Relaxed structures from a DFT study of interstitial Ar in WSe2 (P63/mmc)

They can include metastable forms and reference structures, such as a clean host or a free molecule. Learned potentials proposed many of the starting structures, and made any amorphous part.

A periodic cell (ArSe36W18), relaxed in r2SCAN+rVV10:
55
Lattice="9.9001 0 0 4.95 8.5737 0 0 0 13.1509" pbc="T T T"
Se 4.955 0.979 1.806
Se 3.321 3.809 1.805
Se 6.587 3.808 1.802
Se 9.902 3.807 1.766
Se 8.244 6.679 1.766
Se 11.558 6.678 1.767
Se 1.75 1.015 1.88
Se 8.156 1.011 1.883
Se 4.95 6.564 1.886
W 8.249 4.765 3.434
W 11.545 4.764 3.435
W 9.896 7.62 3.434
W 3.336 1.931 3.508
W 6.564 1.935 3.509
W 9.9 1.915 3.458
W 4.954 4.72 3.51
W 6.607 7.62 3.459
W 13.184 7.615 3.463
Se 4.953 0.928 5.147
Se 1.654 0.959 5.122
Se 8.252 0.959 5.123
Se 3.276 3.832 5.148
Se 6.631 3.832 5.149
Se 9.901 3.822 5.094
Se 4.953 6.674 5.123
Se 8.258 6.669 5.094
Se 11.538 6.666 5.097
Se 3.311 1.908 8.047
Se 6.592 1.904 8.049
Se 9.897 1.9 8.022
Se 8.219 4.742 7.995
Se 11.573 4.741 7.996
Se 6.597 7.615 8.022
Se 9.896 7.646 7.997
Se 13.196 7.615 8.022
Se 4.948 4.752 8.05
W 9.896 3.853 9.635
W 8.286 6.639 9.636
W 11.514 6.643 9.635
W 1.666 0.959 9.681
W 4.954 0.954 9.71
W 8.242 0.954 9.685
W 3.305 3.81 9.71
W 6.601 3.809 9.71
W 4.95 6.659 9.686
Se 9.9 2.009 11.259
Se 8.263 4.765 11.343
Se 11.529 4.764 11.339
Se 6.694 7.563 11.262
Se 9.895 7.595 11.339
Se 13.099 7.559 11.264
Se 3.292 1.896 11.377
Se 6.605 1.894 11.378
Se 4.947 4.766 11.378
Ar 14.848 8.573 13.149

A periodic cell (ArSe36W18, charge +2), relaxed in r2SCAN+rVV10:
55
Lattice="9.9001 0 0 4.95 8.5737 0 0 0 13.1509" pbc="T T T"
Se 1.929 1.123 1.525
Se 7.977 1.126 1.514
Se 9.899 3.921 1.519
Se 4.959 6.345 1.514
Se 8.341 6.614 1.517
Se 11.474 6.622 1.514
Se 6.608 3.818 1.634
Se 4.96 0.943 1.662
Se 3.299 3.825 1.657
Ar 14.846 8.57 2.771
W 3.37 1.948 3.335
W 6.536 1.962 3.333
W 9.902 2.211 3.254
W 4.966 4.677 3.335
W 8.281 4.782 3.295
W 11.501 4.802 3.295
W 6.867 7.468 3.255
W 9.909 7.546 3.293
W 12.933 7.466 3.266
Se 1.696 0.981 4.917
Se 8.224 0.99 4.917
Se 4.968 6.628 4.918
Se 4.963 0.914 4.991
Se 3.278 3.838 4.998
Se 6.628 3.828 5.022
Se 9.895 3.875 5.041
Se 8.299 6.63 5.043
Se 11.509 6.641 5.055
Se 3.296 1.903 8.191
Se 6.601 1.903 8.191
Se 9.899 1.902 8.2
Se 4.948 4.766 8.191
Se 8.251 4.763 8.202
Se 11.547 4.763 8.201
Se 6.596 7.623 8.2
Se 9.899 7.618 8.201
Se 13.201 7.622 8.2
W 4.953 0.958 9.85
W 6.6 3.812 9.849
W 1.654 0.957 9.86
W 8.253 0.957 9.86
W 3.306 3.813 9.85
W 9.904 3.811 9.86
W 4.954 6.671 9.86
W 8.251 6.674 9.859
W 11.556 6.673 9.861
Se 3.306 1.908 11.511
Se 6.592 1.908 11.51
Se 9.899 1.903 11.524
Se 4.949 4.754 11.511
Se 8.243 4.759 11.512
Se 11.553 4.759 11.514
Se 6.598 7.62 11.523
Se 9.898 7.624 11.514
Se 13.2 7.62 11.523

A periodic cell (ArSe36W18, charge +1, atomic moments summing to 0.9 μB), relaxed in r2SCAN+rVV10:
55
Lattice="9.9001 0 0 4.95 8.5737 0 0 0 13.1509" pbc="T T T"
Se 8.059 1.058 1.537
Se 9.903 3.915 1.51
Se 4.947 6.449 1.537
Se 8.342 6.618 1.507
Se 11.463 6.618 1.504
Se 4.96 0.946 1.635
Se 1.843 1.063 1.552
Se 3.297 3.825 1.633
Se 6.622 3.825 1.618
Ar 14.843 8.567 3.097
W 3.356 1.94 3.298
W 6.557 1.952 3.296
W 9.898 2.246 3.275
W 4.967 4.7 3.297
W 8.31 4.796 3.284
W 11.489 4.796 3.284
W 6.894 7.447 3.269
W 12.9 7.446 3.268
W 9.899 7.548 3.282
Se 4.963 0.934 4.954
Se 1.755 1.014 4.958
Se 8.156 1.018 4.963
Se 3.291 3.831 4.959
Se 6.63 3.829 4.973
Se 4.959 6.554 4.965
Se 8.328 6.625 5.049
Se 9.902 3.903 5.05
Se 11.481 6.628 5.053
Se 3.299 1.905 8.184
Se 6.598 1.905 8.184
Se 9.899 1.903 8.188
Se 4.949 4.763 8.185
Se 8.248 4.762 8.193
Se 11.55 4.762 8.192
Se 6.597 7.622 8.188
Se 9.899 7.621 8.193
Se 13.2 7.621 8.188
W 1.655 0.957 9.85
W 4.953 0.96 9.845
W 8.252 0.958 9.849
W 3.307 3.812 9.847
W 6.599 3.812 9.845
W 9.903 3.811 9.85
W 4.954 6.67 9.85
W 8.251 6.674 9.85
W 11.555 6.673 9.85
Se 3.303 1.906 11.508
Se 6.595 1.906 11.507
Se 9.899 1.903 11.512
Se 4.949 4.757 11.508
Se 8.245 4.76 11.504
Se 11.552 4.76 11.505
Se 6.598 7.621 11.512
Se 9.899 7.624 11.506
Se 13.2 7.62 11.512

A periodic cell (ArSe36W18), relaxed in r2SCAN+rVV10:
55
Lattice="9.9001 0 0 4.95 8.5737 0 0 0 13.1509" pbc="T T T"
Ar 9.928 5.662 0.053
Se 1.691 0.878 1.844
Se 5.007 0.877 1.807
Se 8.325 0.88 1.846
Se 6.666 3.749 1.806
Se 3.347 3.75 1.806
Se 5.009 6.622 1.846
Se 9.956 3.624 1.926
Se 8.207 6.659 1.928
Se 11.703 6.659 1.919
W 3.353 1.836 3.473
W 6.648 1.835 3.473
W 5 4.688 3.472
W 8.287 4.684 3.503
W 11.611 4.689 3.498
W 9.953 7.558 3.497
W 13.287 7.576 3.547
W 9.957 1.785 3.553
W 6.616 7.581 3.551
Se 5.005 0.895 5.128
Se 3.362 3.741 5.13
Se 6.641 3.737 5.132
Se 1.737 0.902 5.188
Se 8.276 0.901 5.185
Se 9.956 3.744 5.16
Se 5.006 6.573 5.179
Se 8.306 6.604 5.159
Se 11.608 6.604 5.158
Se 3.275 1.883 8.064
Se 6.62 1.885 8.069
Se 9.898 1.903 8.118
Se 4.95 4.796 8.059
Se 8.245 4.764 8.087
Se 11.552 4.764 8.086
Se 6.591 7.631 8.119
Se 9.897 7.62 8.09
Se 13.213 7.634 8.117
W 4.946 0.993 9.707
W 3.347 3.785 9.691
W 6.562 3.794 9.697
W 9.901 3.812 9.748
W 8.243 6.68 9.75
W 11.567 6.686 9.745
W 1.649 0.962 9.776
W 8.258 0.963 9.777
W 4.955 6.677 9.773
Se 8.143 4.714 11.323
Se 11.658 4.712 11.311
Se 9.898 7.72 11.337
Se 3.312 1.916 11.405
Se 6.579 1.915 11.403
Se 9.897 1.925 11.443
Se 4.946 4.745 11.399
Se 6.602 7.621 11.44
Se 13.193 7.62 11.439

A periodic cell (ArSe76W38), relaxed in r2SCAN+rVV10:
115
Lattice="-11.5501 -8.5737 0 -13.2001 5.7158 0 -6.6001 0 -13.1509" pbc="T T T"
Se -24.76 -4.747 -11.457
Se -23.099 -1.897 -11.465
Se -19.797 -1.91 -11.458
Se -16.499 -1.912 -11.472
Se -13.184 -1.891 -11.471
Se -24.737 0.968 -11.456
Se -14.862 0.97 -11.471
Se -21.456 -4.763 -11.433
Se -18.148 -4.784 -11.435
Se -14.837 -4.764 -11.439
Se -26.401 -1.885 -11.432
Se -9.872 -1.882 -11.434
Se -21.439 0.957 -11.433
Se -18.162 0.956 -11.438
Se -11.545 0.976 -11.439
Se -16.524 3.834 -11.433
Se -16.405 -7.56 -11.296
Se -8.341 1.016 -11.296
Se -19.798 3.708 -11.294
W -26.402 -3.801 -9.78
W -23.104 -3.795 -9.79
W -19.797 -3.807 -9.781
W -16.494 -3.804 -9.788
W -13.193 -3.789 -9.796
W -21.452 -0.955 -9.791
W -18.139 -0.956 -9.797
W -24.738 -0.943 -9.79
W -14.849 -0.945 -9.815
W -11.549 -0.939 -9.788
W -23.096 1.915 -9.78
W -16.503 1.91 -9.786
W -13.213 1.912 -9.797
W -18.147 -6.646 -9.719
W -14.789 -6.625 -9.707
W -8.261 -0.952 -9.718
W -19.799 1.841 -9.706
W -9.958 1.947 -9.707
W -18.137 4.762 -9.716
Se -16.473 -7.598 -8.064
Se -21.46 -4.708 -8.094
Se -18.142 -4.728 -8.102
Se -14.832 -4.703 -8.098
Se -11.551 -4.749 -8.132
Se -26.35 -1.907 -8.095
Se -23.097 -1.897 -8.129
Se -19.791 -1.897 -8.134
Se -16.485 -1.896 -8.141
Se -13.205 -1.886 -8.141
Se -9.923 -1.905 -8.102
Se -21.482 0.922 -8.093
Se -18.114 0.918 -8.097
Se -14.852 0.949 -8.141
Se -11.601 0.951 -8.099
Se -8.27 0.975 -8.064
Se -19.8 3.788 -8.063
Se -16.478 3.8 -8.1
Se -13.2 3.813 -8.133
Se -14.872 -6.657 -5.05
Se -11.55 -6.644 -5.088
Se -23.08 -3.832 -5.086
Se -19.749 -3.808 -5.052
Se -13.236 -3.775 -5.053
Se -9.868 -3.779 -5.057
Se -5 -0.95 -5.056
Se -16.518 1.846 -5.053
Se -9.89 1.851 -5.057
Se -14.877 4.741 -5.087
Se -18.15 -6.67 -5.018
Se -16.498 -3.807 -5.009
Se -21.427 -0.952 -5.049
Se -18.145 -0.971 -5.009
Se -14.865 -0.961 -5.01
Se -11.559 -0.96 -5.017
Se -8.253 -0.96 -5.021
Se -19.8 1.892 -5.019
Se -13.208 1.871 -5.048
W -13.213 -7.619 -3.434
W -21.392 -4.804 -3.444
W -18.137 -4.769 -3.353
W -14.847 -4.767 -3.365
W -8.254 -4.772 -3.37
W -11.551 -4.698 -3.445
W -23.089 -1.905 -3.433
W -19.801 -1.918 -3.363
W -13.211 -1.9 -3.354
W -9.898 -1.902 -3.359
W -6.612 -1.914 -3.361
W -18.157 0.932 -3.355
W -14.856 0.947 -3.363
W -11.553 0.949 -3.37
W -8.246 0.938 -3.361
W -4.948 0.944 -3.371
W -16.561 3.767 -3.444
W -13.203 3.789 -3.432
W -16.501 -1.912 -3.336
Se -11.552 -6.565 -1.857
Se -23.009 -3.872 -1.855
Se -14.946 4.703 -1.854
Se -14.826 -6.691 -1.718
Se -19.805 -3.833 -1.712
Se -16.488 -3.827 -1.68
Se -13.189 -3.813 -1.713
Se -9.912 -3.814 -1.718
Se -6.613 -3.825 -1.695
Se -21.478 -0.974 -1.716
Se -18.166 -0.966 -1.68
Se -8.251 -0.96 -1.686
Se -4.949 -0.971 -1.718
Se -14.851 -0.945 -1.679
Se -11.553 -0.947 -1.693
Se -16.513 1.907 -1.712
Se -13.202 1.927 -1.716
Se -9.894 1.906 -1.718
Se -6.59 1.89 -1.694
Ar 0 0 0

A periodic cell (ArSe76W38), relaxed in r2SCAN+rVV10:
115
Lattice="-11.5501 -8.5737 0 -13.2001 5.7158 0 -6.6001 0 -13.1509" pbc="T T T"
Se -24.714 -4.798 -11.467
Se -21.413 -4.812 -11.459
Se -18.115 -4.814 -11.475
Se -14.799 -4.791 -11.473
Se -26.353 -1.932 -11.46
Se -16.476 -1.931 -11.473
Se -14.824 0.924 -11.457
Se -16.453 -7.666 -11.441
Se -23.053 -1.942 -11.438
Se -19.777 -1.944 -11.443
Se -13.161 -1.924 -11.437
Se -24.687 0.935 -11.436
Se -18.138 0.932 -11.436
Se -11.522 0.91 -11.431
Se -8.216 0.886 -11.435
Se -16.466 3.787 -11.435
Se -9.966 -1.881 -11.287
Se -21.412 0.817 -11.302
Se -19.67 3.826 -11.298
W -18.11 -6.705 -9.79
W -14.809 -6.69 -9.799
W -23.068 -3.854 -9.795
W -19.756 -3.856 -9.801
W -26.354 -3.842 -9.794
W -16.465 -3.846 -9.818
W -13.165 -3.839 -9.789
W -24.712 -0.985 -9.785
W -18.119 -0.991 -9.79
W -14.83 -0.989 -9.797
W -16.467 1.872 -9.782
W -13.171 1.88 -9.79
W -9.864 1.867 -9.78
W -21.414 -1.054 -9.713
W -8.213 -0.973 -9.718
W -11.579 -0.95 -9.7
W -23.077 1.864 -9.718
W -19.752 1.862 -9.719
W -18.054 4.764 -9.71
Se -16.447 -7.604 -8.101
Se -21.407 -4.794 -8.136
Se -18.102 -4.796 -8.144
Se -14.822 -4.787 -8.144
Se -11.54 -4.806 -8.104
Se -23.096 -1.974 -8.099
Se -19.731 -1.98 -8.103
Se -16.471 -1.952 -8.144
Se -13.221 -1.951 -8.096
Se -26.366 -1.932 -8.136
Se -9.888 -1.925 -8.062
Se -21.414 0.888 -8.066
Se -18.092 0.899 -8.104
Se -14.817 0.914 -8.134
Se -8.207 0.946 -8.103
Se -11.529 0.97 -8.09
Se -19.737 3.79 -8.065
Se -16.415 3.767 -8.098
Se -13.163 3.78 -8.132
Se -11.545 -6.598 -5.051
Se -11.562 -0.968 -5.062
Se -16.553 1.929 -5.085
Se -13.203 1.928 -5.09
Se -19.876 1.952 -5.053
Se -9.869 1.954 -5.056
Se -14.876 4.831 -5.084
Se -18.17 -6.619 -5.007
Se -14.91 -6.591 -5.047
Se -23.101 -3.765 -5.046
Se -19.819 -3.784 -5.007
Se -16.538 -3.775 -5.008
Se -13.233 -3.777 -5.014
Se -9.928 -3.778 -5.019
Se -18.194 -0.967 -5.05
Se -21.476 -0.923 -5.015
Se -14.883 -0.943 -5.049
Se -8.273 -0.912 -5.017
Se -4.998 -0.896 -5.047
W -11.511 0.952 -3.452
W -13.227 -7.517 -3.436
W -21.476 -4.732 -3.363
W -11.573 -4.718 -3.356
W -8.287 -4.729 -3.357
W -23.129 -1.871 -3.366
W -19.832 -1.881 -3.352
W -16.53 -1.866 -3.361
W -13.227 -1.865 -3.371
W -9.92 -1.878 -3.361
W -6.623 -1.869 -3.369
W -18.236 0.955 -3.441
W -14.877 0.976 -3.434
W -8.261 0.992 -3.354
W -4.972 0.994 -3.36
W -16.539 3.857 -3.431
W -13.214 3.854 -3.432
W -18.176 -4.725 -3.333
W -14.885 -4.715 -3.35
Se -16.62 1.892 -1.853
Se -13.124 1.883 -1.865
Se -14.878 4.901 -1.847
Se -14.864 -6.626 -1.707
Se -11.588 -6.629 -1.712
Se -23.153 -3.791 -1.714
Se -19.842 -3.78 -1.678
Se -16.526 -3.757 -1.676
Se -13.227 -3.758 -1.692
Se -9.927 -3.773 -1.684
Se -6.624 -3.784 -1.715
Se -21.488 -0.923 -1.69
Se -18.188 -0.906 -1.71
Se -14.875 -0.884 -1.716
Se -11.568 -0.907 -1.721
Se -8.267 -0.922 -1.694
Se -4.953 -0.93 -1.715
Se -9.93 1.927 -1.715
Se -6.615 1.934 -1.678
Ar -14.843 2.858 0

A periodic cell (ArSe36W18), relaxed in HSE06:
55
Lattice="9.9001 0 0 4.95 8.5737 0 0 0 13.1509" pbc="T T T"
Se 4.955 0.98 1.827
Se 3.322 3.809 1.826
Se 6.586 3.808 1.824
Se 9.903 3.807 1.788
Se 8.245 6.679 1.788
Se 11.557 6.677 1.789
Se 1.746 1.012 1.889
Se 8.16 1.008 1.892
Se 4.95 6.569 1.895
W 8.248 4.764 3.441
W 11.543 4.763 3.441
W 9.894 7.619 3.441
W 3.332 1.928 3.514
W 6.565 1.932 3.514
W 9.898 1.913 3.462
W 4.952 4.722 3.515
W 6.605 7.619 3.462
W 13.182 7.614 3.467
Se 4.954 0.927 5.137
Se 1.653 0.959 5.112
Se 8.253 0.958 5.113
Se 3.276 3.833 5.138
Se 6.631 3.832 5.14
Se 9.901 3.822 5.085
Se 4.953 6.675 5.113
Se 8.258 6.67 5.086
Se 11.538 6.666 5.088
Se 9.897 1.898 8.031
Se 8.218 4.741 8.004
Se 11.574 4.741 8.006
Se 6.596 7.616 8.031
Se 9.896 7.646 8.007
Se 13.196 7.615 8.032
Se 3.312 1.908 8.056
Se 6.592 1.904 8.058
Se 4.948 4.752 8.059
W 9.897 3.851 9.629
W 8.284 6.642 9.63
W 11.518 6.645 9.631
W 1.667 0.96 9.677
W 4.955 0.954 9.703
W 8.244 0.954 9.682
W 3.306 3.811 9.703
W 6.602 3.809 9.704
W 4.951 6.661 9.683
Se 9.9 2.004 11.25
Se 8.264 4.766 11.32
Se 11.528 4.764 11.318
Se 6.69 7.566 11.252
Se 9.895 7.594 11.317
Se 13.103 7.561 11.255
Se 3.293 1.896 11.355
Se 6.605 1.894 11.357
Se 4.947 4.766 11.356
Ar -0.001 -0.001 13.148

A periodic cell (ArSe36W18, charge +2), relaxed in HSE06:
55
Lattice="9.9001 0 0 4.95 8.5737 0 0 0 13.1509" pbc="T T T"
Se 1.927 1.119 1.547
Se 7.979 1.122 1.538
Se 9.899 3.926 1.528
Se 4.958 6.349 1.537
Se 8.345 6.61 1.526
Se 11.47 6.62 1.525
Se 6.606 3.816 1.647
Se 4.96 0.945 1.674
Se 3.301 3.825 1.669
Ar 14.847 8.57 2.789
W 9.9 2.203 3.247
W 6.859 7.471 3.247
W 3.372 1.949 3.336
W 6.532 1.963 3.334
W 4.964 4.673 3.335
W 8.279 4.78 3.293
W 11.499 4.801 3.293
W 9.907 7.545 3.291
W 12.942 7.471 3.257
Se 1.698 0.983 4.9
Se 8.221 0.993 4.902
Se 4.968 6.625 4.902
Se 4.962 0.913 4.979
Se 3.277 3.839 4.986
Se 6.63 3.829 5.01
Se 9.894 3.877 5.025
Se 8.301 6.629 5.026
Se 11.508 6.64 5.037
Se 3.296 1.903 8.204
Se 6.6 1.903 8.204
Se 9.899 1.902 8.212
Se 4.948 4.765 8.204
Se 8.25 4.763 8.212
Se 11.547 4.763 8.212
Se 6.596 7.622 8.212
Se 9.899 7.618 8.212
Se 13.2 7.621 8.213
W 1.655 0.958 9.86
W 4.955 0.959 9.851
W 8.254 0.958 9.86
W 3.307 3.814 9.852
W 6.602 3.813 9.851
W 9.905 3.812 9.86
W 4.955 6.672 9.86
W 8.253 6.674 9.859
W 11.556 6.674 9.86
Se 3.305 1.907 11.502
Se 6.593 1.908 11.501
Se 9.899 1.904 11.51
Se 4.949 4.755 11.502
Se 8.244 4.76 11.501
Se 11.552 4.76 11.502
Se 6.599 7.62 11.51
Se 9.898 7.624 11.503
Se 13.2 7.62 11.51

A periodic cell (ArSe36W18, charge +1, net moment 1 μB), relaxed in HSE06:
55
Lattice="9.9001 0 0 4.95 8.5737 0 0 0 13.1509" pbc="T T T"
Se 9.903 3.92 1.522
Se 8.346 6.616 1.52
Se 11.46 6.616 1.517
Se 4.96 0.946 1.646
Se 1.843 1.064 1.576
Se 8.059 1.06 1.56
Se 3.298 3.826 1.644
Se 6.621 3.824 1.628
Se 4.949 6.448 1.56
Ar 14.841 8.565 3.102
W 3.36 1.942 3.299
W 6.551 1.955 3.296
W 9.896 2.236 3.27
W 4.966 4.694 3.298
W 8.307 4.795 3.282
W 11.489 4.795 3.282
W 12.908 7.45 3.266
W 6.884 7.45 3.266
W 9.898 7.548 3.281
Se 4.963 0.934 4.943
Se 1.756 1.014 4.935
Se 8.154 1.018 4.943
Se 3.291 3.832 4.947
Se 4.958 6.552 4.946
Se 6.63 3.829 4.962
Se 9.902 3.906 5.033
Se 8.33 6.623 5.032
Se 11.478 6.626 5.036
Se 3.299 1.905 8.197
Se 6.598 1.905 8.197
Se 9.899 1.903 8.201
Se 4.949 4.762 8.198
Se 8.248 4.762 8.205
Se 11.55 4.762 8.204
Se 6.598 7.621 8.201
Se 9.899 7.621 8.204
Se 13.2 7.621 8.202
W 4.954 0.96 9.846
W 8.253 0.958 9.85
W 3.307 3.813 9.847
W 6.601 3.813 9.847
W 1.656 0.958 9.85
W 9.905 3.813 9.85
W 4.955 6.671 9.85
W 8.253 6.674 9.85
W 11.556 6.674 9.85
Se 3.303 1.906 11.497
Se 6.595 1.906 11.496
Se 9.899 1.903 11.5
Se 4.949 4.757 11.497
Se 8.245 4.76 11.494
Se 11.552 4.76 11.495
Se 6.598 7.62 11.5
Se 9.899 7.623 11.495
Se 13.2 7.62 11.5

A periodic cell (ArSe36W18), relaxed in DD-RSH-CAM:
55
Lattice="9.9001 0 0 4.95 8.5737 0 0 0 13.1509" pbc="T T T"
Se 4.955 0.98 1.82
Se 3.322 3.809 1.819
Se 6.586 3.808 1.816
Se 9.903 3.807 1.78
Se 8.245 6.68 1.78
Se 11.557 6.678 1.781
Se 1.748 1.014 1.884
Se 8.159 1.009 1.888
Se 4.95 6.567 1.89
W 8.248 4.764 3.437
W 11.543 4.763 3.438
W 9.894 7.619 3.438
W 3.332 1.928 3.511
W 6.564 1.933 3.512
W 9.898 1.913 3.458
W 4.953 4.722 3.513
W 6.605 7.619 3.459
W 13.182 7.614 3.464
Se 4.954 0.927 5.138
Se 1.654 0.959 5.113
Se 8.254 0.958 5.114
Se 3.276 3.833 5.14
Se 6.632 3.833 5.142
Se 9.902 3.822 5.086
Se 4.953 6.676 5.114
Se 8.258 6.67 5.086
Se 11.538 6.666 5.089
Se 9.896 1.898 8.03
Se 8.217 4.741 8.003
Se 11.574 4.74 8.005
Se 6.596 7.615 8.03
Se 9.895 7.646 8.006
Se 13.196 7.615 8.031
Se 3.312 1.908 8.055
Se 6.591 1.904 8.058
Se 4.948 4.752 8.058
W 9.897 3.852 9.632
W 8.285 6.641 9.633
W 11.517 6.645 9.633
W 1.667 0.96 9.68
W 4.955 0.954 9.706
W 8.244 0.955 9.685
W 3.306 3.811 9.707
W 6.601 3.809 9.707
W 4.951 6.661 9.686
Se 9.9 2.006 11.254
Se 8.264 4.766 11.328
Se 11.527 4.764 11.325
Se 6.691 7.565 11.257
Se 9.895 7.593 11.325
Se 13.101 7.56 11.259
Se 3.293 1.896 11.363
Se 6.605 1.894 11.364
Se 4.947 4.766 11.364
Ar -0.001 -0.001 13.148

A periodic cell (ArSe36W18, charge +2), relaxed in DD-RSH-CAM:
55
Lattice="9.9001 0 0 4.95 8.5737 0 0 0 13.1509" pbc="T T T"
Se 1.929 1.121 1.541
Se 7.977 1.124 1.532
Se 9.899 3.925 1.524
Se 4.958 6.346 1.531
Se 8.344 6.611 1.522
Se 11.472 6.621 1.521
Se 6.606 3.817 1.642
Se 4.96 0.944 1.67
Se 3.301 3.825 1.665
Ar 14.847 8.57 2.786
W 9.901 2.201 3.248
W 6.858 7.472 3.247
W 3.372 1.949 3.337
W 6.532 1.962 3.336
W 4.964 4.673 3.336
W 8.277 4.78 3.293
W 11.5 4.801 3.293
W 9.907 7.545 3.291
W 12.943 7.472 3.259
Se 1.699 0.983 4.907
Se 8.221 0.994 4.908
Se 4.969 6.624 4.909
Se 4.963 0.912 4.984
Se 3.277 3.84 4.992
Se 6.63 3.829 5.016
Se 9.894 3.877 5.029
Se 8.3 6.629 5.031
Se 11.51 6.641 5.042
Se 3.295 1.903 8.199
Se 6.6 1.903 8.199
Se 9.899 1.902 8.208
Se 4.948 4.765 8.199
Se 8.25 4.763 8.208
Se 11.547 4.763 8.207
Se 6.596 7.622 8.208
Se 9.899 7.618 8.207
Se 13.2 7.621 8.208
W 6.602 3.813 9.85
W 1.656 0.958 9.86
W 4.955 0.959 9.85
W 8.254 0.958 9.86
W 3.307 3.814 9.851
W 9.905 3.812 9.86
W 4.955 6.672 9.86
W 8.253 6.674 9.859
W 11.556 6.674 9.86
Se 3.305 1.907 11.505
Se 6.592 1.908 11.504
Se 9.898 1.903 11.514
Se 4.949 4.754 11.505
Se 8.243 4.759 11.505
Se 11.552 4.759 11.506
Se 6.598 7.62 11.514
Se 9.898 7.624 11.506
Se 13.199 7.62 11.514

A periodic cell (ArSe36W18, charge +1, net moment 1 μB), relaxed in DD-RSH-CAM:
55
Lattice="9.9001 0 0 4.95 8.5737 0 0 0 13.1509" pbc="T T T"
Se 9.903 3.92 1.518
Se 8.345 6.616 1.516
Se 11.462 6.617 1.513
Se 4.96 0.946 1.642
Se 1.845 1.066 1.569
Se 8.057 1.062 1.553
Se 3.298 3.826 1.64
Se 6.621 3.825 1.623
Se 4.949 6.446 1.553
Ar 14.841 8.565 3.1
W 3.359 1.942 3.299
W 6.552 1.954 3.297
W 9.897 2.234 3.27
W 4.966 4.694 3.298
W 8.306 4.794 3.282
W 11.49 4.795 3.282
W 6.883 7.452 3.266
W 9.899 7.548 3.281
W 12.91 7.451 3.266
Se 4.963 0.933 4.947
Se 1.757 1.015 4.942
Se 8.153 1.019 4.949
Se 3.291 3.832 4.952
Se 6.63 3.829 4.967
Se 9.902 3.905 5.037
Se 4.959 6.551 4.952
Se 8.329 6.624 5.036
Se 11.48 6.627 5.04
Se 3.298 1.905 8.193
Se 6.597 1.905 8.193
Se 9.899 1.903 8.197
Se 4.948 4.762 8.193
Se 8.247 4.762 8.201
Se 11.549 4.762 8.2
Se 6.597 7.621 8.197
Se 9.898 7.621 8.2
Se 13.199 7.621 8.198
W 4.954 0.96 9.846
W 8.253 0.959 9.85
W 3.307 3.813 9.848
W 6.601 3.813 9.846
W 1.656 0.958 9.85
W 9.905 3.813 9.85
W 4.955 6.671 9.85
W 8.253 6.674 9.85
W 11.556 6.674 9.85
Se 3.302 1.906 11.501
Se 6.595 1.906 11.501
Se 9.898 1.903 11.504
Se 4.949 4.757 11.501
Se 8.245 4.76 11.498
Se 11.551 4.76 11.498
Se 6.598 7.62 11.504
Se 9.899 7.623 11.499
Se 13.2 7.62 11.504
